Relaxed structures: CdMgTe2

One point defect at a time was put into CdMgTe2: Mg vacancy; Cd vacancy; Te vacancy (next to 3 Cd and 1 Mg). The perfect cell has 36 atoms. Its lattice was held, and the atoms relaxed.

A neutral Te vacancy (next to 3 Cd and 1 Mg) in CdMgTe2 (P3m1), 36-atom cell, relaxed in PBEsol:
{"group": "R3m", "cell": {"a": 13.72, "c": 22.381}, "sites": [["Cd", "9b", 0.1585, 0.0793, 0.8866], ["Cd", "9b", 0.2149, 0.4299, 0.8928], ["Cd", "9b", 0.22, 0.4401, 0.2194], ["Mg", "3a", 0, 0, 0.12], ["Mg", "3a", 0, 0, 0.3872], ["Mg", "3a", 0, 0, 0.7146], ["Mg", "18c", 0.0006, 0.3323, 0.7204], ["Te", "3a", 0, 0, 0.2577], ["Te", "3a", 0, 0, 0.591], ["Te", "9b", 0.2176, 0.1088, 0.7613], ["Te", "9b", 0.2198, 0.4396, 0.7654], ["Te", "9b", 0.2217, 0.4434, 0.0927], ["Te", "18c", 0.0192, 0.3423, 0.5952]]}
